Relaxed structures: HfTaSe2Te2

Sheets with different numbers of (001) layers were taken from layered HfTaSe2Te2, stacked as in the bulk. Indices refer to the conventional cell of the ordered crystal (Pm). On the hexagonal axes of the simpler crystal in which Hf and Ta aren't told apart, (001) is of the type {0001}. Each sheet stands free in vacuum, and its atoms and in-plane lattice relaxed.

A sheet of HfTaSe2Te2 (Pm), 3 layers, relaxed in PBE+D3(BJ) (GPAW):
18
Lattice="3.6496 0 0 0 6.3334 0 0 0 29.1926" pbc="T T F"
Te 0 2.134 6.488
Te 1.825 5.259 6.469
Hf 0 0.007 8.4
Ta 1.825 3.174 8.354
Se 0 4.176 9.924
Se 1.825 1.109 9.955
Te 0 2.13 12.874
Te 1.825 5.257 12.856
Ta 1.825 3.172 14.727
Hf 0 0.002 14.779
Se 1.825 1.11 16.337
Se 0 4.174 16.306
Te 1.825 5.257 19.235
Te 0 2.124 19.25
Ta 1.825 3.173 21.099
Hf 0 0 21.167
Se 1.825 1.107 22.719
Se 0 4.164 22.686
